Relaxed structures from a DFT study of W on Li's site in LiTaO3 (R3c)

They can include metastable forms and reference structures, such as a clean host or a free molecule. Learned potentials proposed many of the starting structures, and made any amorphous part.

A periodic cell (Li15O48Ta16W, charge +4, net moment 1 μB), relaxed in DD-RSH-CAM:
80
Lattice="5.1374 -8.8982 0 -5.1374 -8.8982 0 -5.1374 -2.9661 -9.201" pbc="T T T"
Li -2.624 -16.27 -9.177
Li -5.125 -11.943 -9.181
W -0.058 -11.889 -8.995
Ta -7.562 -10.34 -8.503
Ta -2.702 -10.272 -8.485
Ta -5.127 -6.114 -8.456
Ta -5.141 -14.828 -8.443
O -4.256 -19.642 -7.636
O -1.482 -11.66 -7.601
O -4.553 -4.36 -7.592
O -4.11 -16.11 -7.491
O -6.771 -15.078 -7.498
O -1.613 -15.068 -7.5
O -4.537 -13.283 -7.504
O -6.696 -11.672 -7.491
O -4.203 -10.589 -7.475
O -7.105 -8.879 -7.47
O -1.945 -8.855 -7.498
O -4.132 -7.275 -7.455
Li -5.134 -17.771 -6.953
Li -7.677 -13.357 -6.945
Li -2.603 -13.376 -6.928
Li -5.154 -8.919 -6.721
Ta -2.587 -16.317 -6.142
Ta -5.123 -11.883 -6.14
Ta -2.558 -7.403 -6.135
Ta 0.008 -11.88 -6.005
O -3.61 -17.617 -5.198
O -3.182 -14.791 -5.172
O -6.139 -13.157 -5.162
O -0.98 -13.197 -5.161
O -3.489 -12.118 -5.2
O -5.721 -10.336 -5.207
O -0.645 -10.349 -5.183
O -3.575 -8.689 -5.184
O -6.091 -7.665 -5.203
O -0.93 -7.626 -5.168
O -3.163 -5.862 -5.199
O -3.487 -3.151 -5.169
Li -5.122 -14.815 -4.664
Li -7.648 -10.32 -4.672
Li -2.634 -10.384 -4.605
Li -5.106 -6.007 -4.621
Ta -2.578 -13.401 -3.859
Ta -5.137 -8.897 -3.86
Ta -0.055 -8.843 -3.885
Ta -2.511 -4.432 -3.863
O -1.637 -18.038 -2.908
O -4.21 -13.585 -2.89
O 0.962 -13.548 -2.887
O -1.971 -11.836 -2.878
O -4.122 -10.191 -2.9
O 0.963 -10.202 -2.881
O -1.631 -9.117 -2.867
O -4.535 -7.351 -2.915
O 0.618 -7.375 -2.877
O -1.558 -5.749 -2.873
O -1.567 -14.642 -2.843
O -1.931 -2.923 -2.843
Li -2.553 -16.331 -2.383
Li -5.109 -11.855 -2.397
Li -2.606 -7.425 -2.369
Li -0.044 -11.872 -2.235
Ta 2.411 -10.351 -1.678
Ta 0.094 -14.745 -1.633
Ta -2.551 -10.465 -1.62
Ta -0.002 -5.93 -1.634
O -0.866 -16.235 -0.553
O -0.581 -13.306 -0.598
O -3.61 -11.67 -0.586
O 1.571 -11.632 -0.578
O -0.972 -10.614 -0.588
O -3.37 -8.87 -0.587
O 1.996 -8.824 -0.608
O -0.998 -7.26 -0.604
O -3.489 -6.168 -0.592
O 1.642 -6.132 -0.604
O -0.628 -4.398 -0.601
O -0.85 -1.498 -0.529
Li -2.483 -13.305 -0.005

A periodic cell (Li15O48Ta16W, charge +3, net moment 2 μB), relaxed in DD-RSH-CAM:
80
Lattice="5.1374 -8.8982 0 -5.1374 -8.8982 0 -5.1374 -2.9661 -9.201" pbc="T T T"
Li -5.128 -11.917 -9.189
W -0.018 -11.927 -9
Ta -5.14 -14.833 -8.471
Ta -7.588 -10.327 -8.503
Ta -2.66 -10.284 -8.531
Ta -5.142 -6.077 -8.49
O -4.24 -19.567 -7.628
O -1.461 -11.676 -7.624
O -4.528 -4.396 -7.576
O -4.109 -16.115 -7.517
O -6.769 -15.081 -7.525
O -1.619 -15.06 -7.514
O -4.534 -13.297 -7.522
O -6.693 -11.662 -7.512
O -4.177 -10.61 -7.508
O -7.083 -8.862 -7.492
O -1.945 -8.865 -7.515
O -4.128 -7.267 -7.504
Li -5.128 -17.78 -6.956
Li -7.671 -13.366 -6.938
Li -2.593 -13.36 -6.932
Li -5.13 -8.916 -6.775
Ta -2.581 -16.307 -6.163
Ta -5.129 -11.882 -6.169
Ta -2.561 -7.407 -6.165
Ta 0.017 -11.869 -6.046
O -3.605 -17.608 -5.222
O -3.187 -14.781 -5.201
O -6.147 -13.157 -5.198
O -0.984 -13.175 -5.187
O -3.49 -12.107 -5.224
O -5.723 -10.337 -5.231
O -0.643 -10.346 -5.206
O -3.583 -8.693 -5.219
O -6.092 -7.652 -5.217
O -0.941 -7.638 -5.19
O -3.169 -5.867 -5.231
O -3.487 -3.15 -5.186
Li -5.142 -14.819 -4.674
Li -2.626 -10.374 -4.656
Li -7.656 -10.323 -4.642
Li -5.113 -5.979 -4.607
Ta -2.588 -13.385 -3.882
Ta -5.14 -8.897 -3.878
Ta -0.03 -8.857 -3.891
Ta -2.537 -4.443 -3.877
O -1.639 -18.045 -2.94
O -1.567 -14.633 -2.893
O -4.209 -13.573 -2.903
O 0.957 -13.575 -2.916
O -1.959 -11.837 -2.898
O -4.117 -10.182 -2.917
O 0.984 -10.197 -2.917
O -1.622 -9.113 -2.881
O -4.53 -7.36 -2.934
O 0.628 -7.374 -2.901
O -1.553 -5.756 -2.907
O -1.942 -2.937 -2.876
Li -2.535 -16.329 -2.367
Li -5.128 -11.831 -2.361
Li -2.601 -7.409 -2.371
Li -0.012 -11.893 -2.271
Ta 2.453 -10.36 -1.658
Ta 0.047 -14.793 -1.618
Ta -2.54 -10.455 -1.64
Ta -0.008 -5.935 -1.646
O -0.955 -16.184 -0.629
O -0.591 -13.306 -0.624
O -3.615 -11.665 -0.621
O 1.553 -11.652 -0.615
O -0.968 -10.611 -0.604
O -3.323 -8.884 -0.583
O 1.966 -8.838 -0.627
O -1.007 -7.251 -0.624
O -3.493 -6.173 -0.62
O 1.629 -6.129 -0.618
O -0.639 -4.418 -0.616
O -0.925 -1.601 -0.597
Li -2.515 -13.298 -0.006
Li 2.513 -13.313 -0.011

A periodic cell (Li15O48Ta16W, charge +2, net moment 3 μB), relaxed in DD-RSH-CAM:
80
Lattice="5.1374 -8.8982 0 -5.1374 -8.8982 0 -5.1374 -2.9661 -9.201" pbc="T T T"
Li -7.671 -16.291 -9.195
Li -5.133 -11.91 -9.198
W 0.004 -11.866 -8.962
Ta -5.139 -14.834 -8.479
Ta -7.621 -10.346 -8.504
Ta -2.647 -10.329 -8.504
Ta -5.145 -6.033 -8.505
O -4.224 -19.505 -7.566
O -1.544 -11.707 -7.563
O -4.5 -4.385 -7.566
O -4.107 -16.113 -7.519
O -6.762 -15.082 -7.522
O -1.609 -15.054 -7.51
O -4.54 -13.296 -7.526
O -6.706 -11.665 -7.507
O -4.204 -10.606 -7.51
O -7.078 -8.851 -7.514
O -1.952 -8.875 -7.513
O -4.124 -7.243 -7.51
Li -5.133 -17.764 -6.915
Li -7.675 -13.372 -6.911
Li -2.599 -13.366 -6.915
Li -5.137 -8.901 -6.812
Ta -2.573 -16.316 -6.173
Ta -5.138 -11.877 -6.171
Ta -2.562 -7.417 -6.173
Ta 0.002 -11.869 -6.066
O -3.595 -17.608 -5.226
O -3.178 -14.782 -5.212
O -6.154 -13.164 -5.208
O -0.985 -13.182 -5.185
O -3.503 -12.109 -5.223
O -0.642 -10.352 -5.19
O -5.736 -10.343 -5.223
O -3.582 -8.701 -5.219
O -6.087 -7.655 -5.218
O -0.937 -7.651 -5.205
O -3.17 -5.879 -5.229
O -3.503 -3.165 -5.185
Li -5.137 -14.834 -4.657
Li -2.614 -10.382 -4.624
Li -7.677 -10.343 -4.614
Li -5.115 -5.977 -4.611
Ta -2.588 -13.379 -3.879
Ta -5.139 -8.903 -3.877
Ta -0.015 -8.877 -3.88
Ta -2.54 -4.453 -3.879
O -1.632 -18.041 -2.932
O -1.571 -14.64 -2.892
O -4.206 -13.572 -2.905
O 0.95 -13.575 -2.919
O -1.953 -11.832 -2.92
O -4.112 -10.19 -2.925
O 1.006 -10.19 -2.916
O -1.615 -9.118 -2.892
O -4.53 -7.364 -2.933
O 0.628 -7.37 -2.907
O -1.557 -5.757 -2.903
O -1.947 -2.94 -2.896
Li -2.549 -16.333 -2.339
Li 0.001 -11.87 -2.287
Li -5.133 -11.837 -2.332
Li -2.596 -7.428 -2.34
Ta 0.038 -14.791 -1.618
Ta -2.547 -10.445 -1.622
Ta 2.511 -10.375 -1.621
Ta 0.002 -5.939 -1.625
O -0.976 -16.149 -0.62
O -0.598 -13.308 -0.623
O -3.594 -11.685 -0.626
O 1.555 -11.666 -0.619
O -0.95 -10.621 -0.617
O -3.218 -8.876 -0.621
O 1.962 -8.841 -0.629
O -0.994 -7.239 -0.61
O -3.495 -6.171 -0.626
O 1.625 -6.145 -0.608
O -0.627 -4.419 -0.613
O -0.939 -1.674 -0.617
Li 2.532 -13.332 0.001

A periodic cell (Li15O48Ta16W, charge +1, net moment 2 μB), relaxed in DD-RSH-CAM:
80
Lattice="5.1374 -8.8982 0 -5.1374 -8.8982 0 -5.1374 -2.9661 -9.201" pbc="T T T"
Li -7.684 -16.306 -9.199
Li -2.585 -16.311 -9.189
Li -5.145 -11.884 -9.195
W 0.004 -11.858 -8.779
Ta -5.144 -14.829 -8.474
Ta -7.641 -10.342 -8.498
Ta -2.658 -10.334 -8.498
Ta -5.142 -6.027 -8.497
O -4.184 -19.377 -7.481
O -4.11 -16.104 -7.511
O -6.766 -15.084 -7.516
O -1.612 -15.047 -7.506
O -4.552 -13.287 -7.52
O -6.719 -11.659 -7.501
O -1.67 -11.714 -7.491
O -4.241 -10.589 -7.518
O -1.959 -8.871 -7.511
O -7.06 -8.824 -7.525
O -4.13 -7.269 -7.511
O -4.427 -4.483 -7.493
Li -5.15 -17.722 -6.863
Li -7.654 -13.376 -6.863
Li -2.625 -13.391 -6.871
Li -5.149 -8.905 -6.842
Ta -2.566 -16.324 -6.172
Ta -5.142 -11.861 -6.167
Ta -0.006 -11.863 -6.168
Ta -2.577 -7.422 -6.168
O -3.585 -17.596 -5.209
O -3.185 -14.782 -5.22
O -6.154 -13.158 -5.212
O -1.018 -13.183 -5.185
O -3.525 -12.097 -5.207
O -5.752 -10.33 -5.213
O -0.64 -10.325 -5.179
O -3.584 -8.708 -5.202
O -6.081 -7.644 -5.205
O -0.942 -7.645 -5.214
O -3.172 -5.889 -5.214
O -3.491 -3.18 -5.186
Li -2.565 -19.256 -4.617
Li -5.135 -14.829 -4.626
Li -2.596 -10.395 -4.606
Li -5.119 -5.948 -4.628
Ta -2.547 -13.375 -3.901
Ta -5.143 -8.898 -3.868
Ta -0.037 -8.915 -3.895
Ta -2.574 -4.414 -3.896
O -1.632 -18.029 -2.916
O -1.576 -14.65 -2.873
O -4.196 -13.582 -2.921
O 0.941 -13.577 -2.907
O -1.965 -11.821 -2.91
O -4.123 -10.191 -2.914
O 1.01 -10.182 -2.899
O -1.634 -9.109 -2.877
O -4.53 -7.365 -2.917
O 0.604 -7.37 -2.918
O -1.561 -5.732 -2.911
O -1.942 -2.925 -2.88
Li -5.112 -11.878 -2.349
Li -0.007 -11.863 -2.308
Li -2.587 -7.401 -2.326
Li 2.55 -7.44 -2.334
Ta 0.026 -14.804 -1.603
Ta -2.564 -10.43 -1.609
Ta 2.53 -10.371 -1.601
Ta -0.007 -5.937 -1.649
O -0.953 -16.158 -0.571
O -0.605 -13.305 -0.614
O -3.598 -11.688 -0.629
O 1.556 -11.658 -0.605
O -0.957 -10.616 -0.61
O -3.243 -8.883 -0.579
O 1.953 -8.828 -0.638
O -1.011 -7.225 -0.618
O -3.496 -6.161 -0.63
O 1.624 -6.152 -0.619
O -0.617 -4.402 -0.627
O -0.944 -1.631 -0.561

A periodic cell (Li15O48Ta16W, net moment 1 μB), relaxed in DD-RSH-CAM:
80
Lattice="5.1374 -8.8982 0 -5.1374 -8.8982 0 -5.1374 -2.9661 -9.201" pbc="T T T"
Li -7.66 -7.441 -9.192
Li -2.599 -7.409 -9.185
W -5 -3.02 -8.762
Ta -5.134 -14.825 -8.499
Ta -7.808 -10.485 -8.518
Ta -2.616 -10.365 -8.501
Ta -5.109 -5.775 -8.542
O -4.102 -16.087 -7.538
O -6.734 -15.072 -7.518
O -1.576 -15 -7.533
O -4.546 -13.285 -7.545
O -1.586 -11.758 -7.524
O -6.737 -11.693 -7.506
O -4.203 -10.612 -7.52
O -1.955 -8.887 -7.514
O -7.132 -8.847 -7.521
O -4.076 -7.186 -7.524
O -4.296 -19.349 -7.382
O -4.313 -4.415 -7.333
Li -5.169 -8.862 -6.975
Li -5.171 -17.679 -6.863
Li -2.605 -13.387 -6.873
Li -7.589 -13.393 -6.813
Ta -2.516 -16.358 -6.261
Ta -5.15 -11.865 -6.187
Ta -2.636 -7.408 -6.223
Ta 0.023 -11.842 -6.073
O -3.589 -17.56 -5.217
O -3.166 -14.779 -5.248
O -6.165 -13.161 -5.218
O -0.995 -13.175 -5.168
O -3.529 -12.114 -5.227
O -5.758 -10.34 -5.238
O -3.586 -8.716 -5.228
O -6.056 -7.647 -5.239
O -0.944 -7.645 -5.238
O -3.154 -5.881 -5.193
O -0.671 -10.343 -5.134
O -3.498 -3.126 -5.097
Li -2.564 -19.207 -4.614
Li -5.131 -14.845 -4.628
Li -2.61 -10.401 -4.641
Li -5.118 -5.953 -4.631
Ta -2.598 -13.437 -3.917
Ta -5.137 -8.904 -3.899
Ta -0.031 -8.838 -3.92
Ta -2.552 -4.445 -3.861
O -1.645 -18.024 -2.97
O -1.942 -11.855 -2.958
O -4.117 -10.22 -2.97
O -1.578 -14.68 -2.882
O -4.198 -13.594 -2.918
O 0.945 -13.598 -2.9
O 1.018 -10.166 -2.935
O -1.627 -9.113 -2.903
O -4.528 -7.38 -2.933
O 0.598 -7.358 -2.906
O -1.555 -5.738 -2.882
O -1.926 -2.939 -2.876
Li 2.517 -7.441 -2.358
Li -5.119 -11.888 -2.322
Li 0.011 -11.874 -2.345
Li -2.574 -7.424 -2.305
Ta -2.523 -10.476 -1.691
Ta 0.008 -14.828 -1.598
Ta 2.506 -10.368 -1.643
Ta -0.037 -5.928 -1.544
O -3.562 -11.717 -0.665
O -0.934 -10.63 -0.653
O -3.211 -8.92 -0.717
O -0.922 -1.585 -0.689
O -0.909 -16.221 -0.557
O -0.615 -13.331 -0.618
O 1.566 -11.668 -0.636
O 1.952 -8.836 -0.644
O -1.022 -7.221 -0.592
O -3.511 -6.188 -0.638
O 1.657 -6.182 -0.609
O -0.577 -4.386 -0.607
Li -0.033 -8.902 -0.02

A periodic cell (Li15O48Ta16W, charge -1), relaxed in DD-RSH-CAM:
80
Lattice="5.1374 -8.8982 0 -5.1374 -8.8982 0 -5.1374 -2.9661 -9.201" pbc="T T T"
Li -5.155 -11.795 -9.178
Li -2.629 -7.452 -9.192
Li -7.651 -7.444 -9.186
W -0.014 -11.868 -8.713
Ta -5.148 -14.829 -8.505
Ta -7.895 -10.482 -8.521
Ta -2.41 -10.492 -8.518
Ta -5.142 -5.729 -8.519
O -4.117 -16.083 -7.53
O -6.749 -15.098 -7.535
O -1.591 -15.002 -7.513
O -4.575 -13.309 -7.533
O -6.774 -11.66 -7.511
O -4.191 -10.667 -7.524
O -1.939 -8.927 -7.511
O -7.16 -8.844 -7.519
O -4.098 -7.178 -7.511
O -4.349 -19.317 -7.35
O -4.283 -4.378 -7.351
O -1.668 -11.897 -7.344
Li -5.145 -8.898 -7.123
Li -2.681 -13.455 -6.831
Li -7.575 -13.38 -6.823
Li -0.047 -8.762 -6.825
Ta -2.527 -16.372 -6.247
Ta -5.125 -11.794 -6.24
Ta -2.652 -7.435 -6.247
Ta -0.011 -11.867 -6.044
O -3.601 -17.561 -5.204
O -3.18 -14.775 -5.243
O -6.173 -13.154 -5.245
O -3.555 -12.118 -5.199
O -5.779 -10.327 -5.231
O -3.593 -8.73 -5.229
O -0.95 -7.657 -5.237
O -6.073 -7.632 -5.224
O -3.147 -5.905 -5.204
O -0.972 -13.208 -5.096
O -0.687 -10.354 -5.099
O -3.5 -3.13 -5.098
Li -2.582 -19.228 -4.618
Li -2.623 -10.411 -4.621
Li -5.093 -5.957 -4.628
Li -0.011 -5.933 -4.6
Ta -2.614 -13.423 -3.909
Ta -5.148 -8.897 -3.899
Ta -0.056 -8.832 -3.909
Ta -2.503 -4.444 -3.909
O -1.653 -18.013 -2.962
O -4.138 -10.21 -2.96
O -4.514 -7.365 -2.963
O -1.593 -14.668 -2.876
O -4.201 -13.597 -2.894
O 0.954 -13.585 -2.931
O -1.976 -11.837 -2.932
O 0.998 -10.171 -2.932
O -1.649 -9.093 -2.879
O 0.585 -7.363 -2.896
O -1.545 -5.724 -2.893
O -1.928 -2.929 -2.883
Li -0.007 -11.867 -2.386
Li -2.553 -7.378 -2.298
Li 2.514 -7.408 -2.292
Li 0.006 -3.002 -2.29
Ta 0.031 -14.781 -1.654
Ta -2.555 -10.448 -1.659
Ta 2.491 -10.37 -1.658
Ta -0.009 -5.935 -1.492
O -0.907 -16.187 -0.673
O -3.303 -8.926 -0.673
O -0.959 -1.584 -0.673
O -0.624 -13.313 -0.643
O -3.593 -11.691 -0.645
O 1.552 -11.671 -0.642
O -0.963 -10.605 -0.635
O 1.928 -8.846 -0.647
O -1.068 -7.213 -0.592
O -3.509 -6.154 -0.64
O 1.632 -6.204 -0.59
O -0.586 -4.378 -0.587

A periodic cell (Li15O48Ta16W, charge +3), relaxed in DD-RSH-CAM:
80
Lattice="5.1374 -8.8982 0 -5.1374 -8.8982 0 -5.1374 -2.9661 -9.201" pbc="T T T"
Li -7.703 -16.257 -9.181
Li -5.142 -11.919 -9.197
W -5.062 -3.156 -8.924
Ta -5.138 -14.837 -8.48
Ta -7.586 -10.293 -8.468
Ta -2.638 -10.302 -8.55
Ta -5.159 -5.918 -8.535
O -1.396 -11.735 -7.655
O -4.201 -19.572 -7.56
O -4.092 -16.116 -7.538
O -6.76 -15.073 -7.527
O -1.62 -15.01 -7.521
O -4.537 -13.308 -7.521
O -6.682 -11.659 -7.518
O -4.133 -10.64 -7.501
O -1.942 -8.88 -7.526
O -7.052 -8.84 -7.482
O -4.106 -7.201 -7.541
O -4.465 -4.38 -7.429
Li -5.144 -17.759 -6.947
Li -7.614 -13.368 -6.878
Li -2.599 -13.351 -6.939
Li -5.093 -8.865 -6.82
Ta -2.569 -16.29 -6.182
Ta -5.127 -11.881 -6.167
Ta -2.617 -7.387 -6.213
Ta 0.04 -11.837 -5.988
O -3.614 -8.687 -5.25
O -3.615 -17.574 -5.236
O -3.198 -14.772 -5.205
O -6.157 -13.154 -5.201
O -0.979 -13.162 -5.168
O -3.493 -12.114 -5.211
O -5.727 -10.336 -5.243
O -0.677 -10.318 -5.202
O -6.096 -7.632 -5.214
O -0.97 -7.63 -5.206
O -3.167 -5.855 -5.223
O -3.487 -3.113 -5.103
Li -5.175 -14.826 -4.68
Li -2.65 -10.352 -4.726
Li -7.659 -10.292 -4.627
Li -5.103 -5.973 -4.608
Ta -2.597 -13.424 -3.895
Ta -5.149 -8.899 -3.892
Ta -0.054 -8.809 -3.908
Ta -2.543 -4.45 -3.855
O -1.659 -18.051 -2.976
O -1.574 -14.659 -2.883
O -4.195 -13.565 -2.885
O 0.962 -13.622 -2.882
O -1.912 -11.854 -2.909
O -4.105 -10.186 -2.941
O 0.96 -10.183 -2.949
O -1.645 -9.086 -2.864
O -4.527 -7.379 -2.931
O 0.618 -7.358 -2.909
O -1.537 -5.754 -2.893
O -1.948 -2.947 -2.866
Li -2.57 -16.353 -2.388
Li -5.149 -11.823 -2.371
Li -2.594 -7.38 -2.396
Li 0.032 -11.931 -2.279
Ta -2.503 -10.513 -1.72
Ta 2.421 -10.357 -1.684
Ta 0.024 -14.84 -1.596
Ta -0.018 -5.908 -1.607
O -3.613 -11.651 -0.657
O 1.51 -11.667 -0.654
O -0.975 -1.62 -0.673
O -0.906 -16.318 -0.611
O -0.613 -13.356 -0.606
O -0.983 -10.613 -0.606
O 1.944 -8.851 -0.633
O -1.02 -7.252 -0.61
O -3.5 -6.203 -0.605
O 1.662 -6.16 -0.625
O -0.614 -4.433 -0.588
O -3.413 -8.911 -0.521
Li 2.527 -13.287 -0.039

A periodic cell (Li15O48Ta16W, charge +1), relaxed in DD-RSH-CAM:
80
Lattice="5.1374 -8.8982 0 -5.1374 -8.8982 0 -5.1374 -2.9661 -9.201" pbc="T T T"
Li -7.682 -7.438 -9.198
Li -2.593 -7.388 -9.179
W -4.942 -3.024 -8.816
Ta -5.134 -5.799 -8.563
Ta -5.134 -14.825 -8.499
Ta -7.781 -10.47 -8.516
Ta -2.624 -10.357 -8.506
O -1.502 -11.763 -7.59
O -4.106 -16.096 -7.544
O -6.739 -15.064 -7.524
O -1.589 -15 -7.545
O -4.544 -13.289 -7.545
O -6.738 -11.705 -7.518
O -4.179 -10.627 -7.511
O -7.131 -8.855 -7.527
O -1.959 -8.883 -7.517
O -4.084 -7.155 -7.538
O -4.272 -19.407 -7.367
O -4.388 -4.339 -7.387
Li -5.171 -17.688 -6.882
Li -2.595 -13.376 -6.902
Li -5.165 -8.857 -6.948
Li -2.477 -4.491 -6.81
Ta -2.53 -16.364 -6.262
Ta -5.156 -11.876 -6.184
Ta -2.632 -7.397 -6.228
Ta 0.008 -11.806 -5.997
O -6.069 -7.65 -5.251
O -3.607 -17.564 -5.227
O -3.168 -14.786 -5.243
O -6.174 -13.163 -5.213
O -0.994 -13.17 -5.174
O -3.53 -12.125 -5.228
O -5.758 -10.345 -5.249
O -3.602 -8.7 -5.25
O -0.957 -7.638 -5.23
O -3.165 -5.864 -5.211
O -0.715 -10.327 -5.126
O -3.521 -3.122 -5.078
Li -2.657 -10.386 -4.658
Li -2.556 -19.202 -4.605
Li -5.143 -14.844 -4.646
Li -5.12 -5.965 -4.636
Ta -2.615 -13.453 -3.92
Ta -5.14 -8.905 -3.906
Ta -0.031 -8.818 -3.905
Ta -2.55 -4.46 -3.851
O -1.649 -18.029 -2.984
O -1.928 -11.86 -2.961
O -4.101 -10.217 -2.995
O -1.587 -14.685 -2.878
O -4.2 -13.582 -2.91
O 0.945 -13.61 -2.884
O 1.009 -10.157 -2.938
O -1.625 -9.093 -2.884
O -4.539 -7.382 -2.938
O 0.606 -7.343 -2.908
O -1.557 -5.745 -2.869
O -1.939 -2.945 -2.887
Li -5.13 -11.86 -2.35
Li 2.517 -7.456 -2.377
Li 0.035 -11.884 -2.325
Li -2.595 -7.423 -2.319
Ta -2.5 -10.5 -1.725
Ta 2.507 -10.361 -1.65
Ta 0.006 -14.831 -1.603
Ta -0.032 -5.929 -1.545
O -3.56 -11.682 -0.661
O -0.938 -10.627 -0.656
O -3.274 -8.916 -0.727
O -0.9 -1.605 -0.732
O -0.62 -13.342 -0.615
O 1.56 -11.664 -0.645
O 1.961 -8.835 -0.649
O -1.006 -7.221 -0.584
O -3.518 -6.205 -0.633
O 1.673 -6.184 -0.613
O -0.575 -4.392 -0.596
O -0.859 -16.273 -0.52
Li -0.024 -8.92 -0.025

A periodic cell (Li15O48Ta16W, charge +2, net moment 1 μB), relaxed in DD-RSH-CAM:
80
Lattice="5.1374 -8.8982 0 -5.1374 -8.8982 0 -5.1374 -2.9661 -9.201" pbc="T T T"
Li -2.611 -16.35 -9.188
Li -7.669 -16.283 -9.184
W -10.089 -11.752 -8.913
Ta -5.135 -14.82 -8.482
Ta -7.747 -10.434 -8.527
Ta -2.661 -10.322 -8.492
Ta -5.169 -6.031 -8.546
O -1.488 -11.673 -7.586
O -4.516 -4.289 -7.607
O -4.12 -16.104 -7.524
O -6.757 -15.071 -7.522
O -1.607 -15.038 -7.526
O -4.541 -13.28 -7.542
O -6.744 -11.703 -7.519
O -4.203 -10.607 -7.502
O -7.123 -8.841 -7.528
O -1.971 -8.849 -7.513
O -4.126 -7.183 -7.513
O -4.265 -19.41 -7.381
Li -5.169 -17.699 -6.879
Li -2.586 -13.366 -6.93
Li -5.183 -8.899 -6.856
Li -2.546 -4.482 -6.881
Ta -2.558 -16.385 -6.223
Ta -5.166 -11.877 -6.186
Ta -2.565 -7.403 -6.169
Ta -0.027 -11.821 -6.017
O -3.611 -17.602 -5.209
O -3.176 -14.804 -5.232
O -6.167 -13.169 -5.208
O -1.004 -13.193 -5.208
O -3.53 -12.127 -5.233
O -5.752 -10.345 -5.236
O -3.591 -8.695 -5.236
O -6.078 -7.668 -5.235
O -0.944 -7.648 -5.205
O -3.177 -5.862 -5.226
O -3.526 -3.164 -5.153
O -0.701 -10.346 -5.114
Li -5.131 -14.848 -4.663
Li -5.124 -5.982 -4.659
Li -2.548 -19.236 -4.592
Li -2.663 -10.396 -4.641
Ta -2.621 -13.445 -3.927
Ta -5.133 -8.905 -3.893
Ta -0.01 -8.882 -3.858
Ta -2.53 -4.445 -3.873
O -1.93 -11.867 -2.963
O -4.094 -10.217 -2.978
O -1.623 -18.035 -2.938
O -1.58 -14.673 -2.887
O -4.207 -13.583 -2.917
O 0.947 -13.572 -2.907
O 1.035 -10.163 -2.894
O -1.612 -9.112 -2.875
O -4.534 -7.372 -2.933
O 0.62 -7.355 -2.899
O -1.56 -5.751 -2.892
O -1.938 -2.933 -2.89
Li -2.579 -16.356 -2.375
Li -5.112 -11.861 -2.384
Li 0.045 -11.853 -2.299
Li -2.598 -7.436 -2.342
Ta -2.51 -10.526 -1.698
Ta 0.028 -14.766 -1.649
Ta 2.57 -10.363 -1.591
Ta -0.016 -5.975 -1.601
O -3.243 -8.911 -0.732
O -0.601 -13.307 -0.625
O -3.574 -11.687 -0.635
O 1.592 -11.654 -0.606
O -0.933 -10.635 -0.646
O 1.984 -8.825 -0.63
O -0.992 -7.211 -0.596
O -3.515 -6.188 -0.65
O 1.654 -6.151 -0.611
O -0.626 -4.381 -0.635
O -0.853 -1.587 -0.628
O -0.885 -16.192 -0.527
Li -0.025 -8.937 -0.026

A periodic cell (Li15O48Ta16W, charge +4, atomic moments summing to 0.9 μB), relaxed in r2SCAN:
80
Lattice="5.1374 -8.8982 0 -5.1374 -8.8982 0 -5.1374 -2.9661 -9.201" pbc="T T T"
Li -7.652 -16.265 -9.166
Li -2.64 -16.271 -9.183
Li -5.14 -11.929 -9.158
W 0.045 -11.908 -8.997
Ta -7.553 -10.28 -8.462
Ta -2.687 -10.277 -8.498
Ta -5.165 -6.101 -8.486
Ta -5.142 -14.836 -8.442
O -4.229 -19.532 -7.588
O -1.44 -11.688 -7.63
O -4.534 -4.363 -7.592
O -4.115 -16.151 -7.501
O -6.803 -15.057 -7.508
O -1.65 -15.023 -7.496
O -4.508 -13.29 -7.503
O -6.707 -11.688 -7.5
O -4.207 -10.577 -7.473
O -1.918 -8.857 -7.498
O -7.005 -8.827 -7.466
O -4.151 -7.288 -7.485
Li -5.137 -17.774 -6.922
Li -7.677 -13.361 -6.906
Li -2.591 -13.343 -6.926
Li -5.116 -8.901 -6.705
Ta -2.585 -16.31 -6.138
Ta -5.13 -11.883 -6.144
Ta -2.567 -7.402 -6.142
Ta 0.012 -11.853 -6.006
O -3.601 -17.639 -5.205
O -3.236 -14.781 -5.182
O -6.14 -13.188 -5.177
O -0.974 -13.214 -5.188
O -3.466 -12.088 -5.207
O -5.756 -10.335 -5.208
O -0.692 -10.333 -5.186
O -3.587 -8.714 -5.2
O -6.081 -7.625 -5.186
O -0.928 -7.609 -5.174
O -3.205 -5.853 -5.213
O -3.468 -3.122 -5.169
Li -5.156 -14.824 -4.638
Li -2.643 -10.364 -4.641
Li -7.657 -10.322 -4.604
Li -5.105 -5.985 -4.582
Ta -2.591 -13.418 -3.891
Ta -5.146 -8.899 -3.852
Ta -0.044 -8.854 -3.874
Ta -2.527 -4.435 -3.861
O -1.666 -18.026 -2.916
O -1.573 -14.672 -2.872
O 0.939 -13.555 -2.884
O -4.217 -13.542 -2.886
O -1.884 -11.857 -2.9
O -4.115 -10.216 -2.906
O 0.956 -10.224 -2.903
O -4.497 -7.364 -2.905
O 0.656 -7.368 -2.887
O -1.555 -5.778 -2.894
O -1.916 -2.93 -2.851
O -1.654 -9.084 -2.847
Li -5.129 -11.84 -2.357
Li -2.592 -7.394 -2.364
Li -2.547 -16.336 -2.345
Li 0.019 -11.896 -2.219
Ta -2.51 -10.53 -1.684
Ta 0.057 -14.774 -1.619
Ta 2.431 -10.357 -1.644
Ta 0 -5.936 -1.634
O -0.908 -16.291 -0.598
O -0.629 -13.318 -0.596
O -3.615 -11.677 -0.605
O 1.547 -11.682 -0.597
O -0.961 -10.595 -0.584
O 1.93 -8.834 -0.596
O -0.992 -7.276 -0.606
O -3.48 -6.17 -0.592
O 1.67 -6.106 -0.614
O -0.678 -4.408 -0.616
O -0.917 -1.532 -0.572
O -3.406 -8.88 -0.549
